Trigonal Li5Zr2 from first principles

Li5Zr2 was derived from Li5Sn2 (R-3m) by replacing Sn by Zr.

The geometry is from PBEsol (420 eV cutoff) under symmetry constraints. Values from the machine-learned potential PET-OMat-S and r2SCAN follow a separate relaxation.

Computing times, on virtual CPUs of a shared Intel Xeon (Granite Rapids) server
Method | k-points | Work | Runs | Total CPU time
PBEsol | 10×10×10 | 5 cells of 7 atoms, relaxed, some with phonons, elastic constants and resistivity | 65 | 33 h
r2SCAN | 10×10×10 | 5 cells of 7 atoms, relaxed, some with phonons and elastic constants | 45 | 83 min
PET-OMat-S | n/a | 5 cells of 7 atoms, relaxed, some with phonons and elastic constants | 52 | under 20 s
This crystal was computed as one of a series. A total includes any relaxation, mostly from another method's geometry, and further runs for band edges, spin states, other properties or references, whose cells and meshes can differ.

The resistivity is only the part that phonons cause in a perfect, ordered crystal, by the Boltzmann equation with harmonic phonons and no thermal expansion. In tests, half of 39 compounds measured 1.2 to 2 times PBEsol's, in part from their defects. A third measured more, carbides often several times as much, and a few somewhat less. With a mean free path under about 3 nm a real metal's resistivity begins to saturate. That is left out, and may be why PBEsol puts titanium's and vanadium's about 25% high. The mean over directions is the inverse of the mean conductivity, and is near a polycrystal's value.

data_Li5Zr2
_symmetry_space_group_name_H-M 'R-3m'
_symmetry_Int_Tables_number 166
_cell_length_a 4.79
_cell_length_b 4.79
_cell_length_c 20.277
_cell_angle_alpha 90
_cell_angle_beta 90
_cell_angle_gamma 120
loop_
_atom_site_label
_atom_site_fract_x
_atom_site_fract_y
_atom_site_fract_z
Li1 0 0 0.5
Li2 0 0 0.3437
Li3 0 0 0.205
Zr1 0 0 0.0598

At 0 K, PBEsol finds no imaginary vibration in a supercell of 189 atoms. In PBEsol it is unstable against its elements.

Property | PBEsol | PET-OMat-S | r2SCAN
Formation energy (eV/atom) | 0.390 | 0.355 | 0.392
Volume per atom (Å³) | 19.19 | 19.33 | 20.07
Resistivity from phonons at 300 K (mean over directions), in μΩ cm | 78.4 | n/a | n/a
Bulk modulus (GPa) | 26 | 27 | 25

It has no band gap in PBEsol, and the states at the Fermi level are mainly Zr d.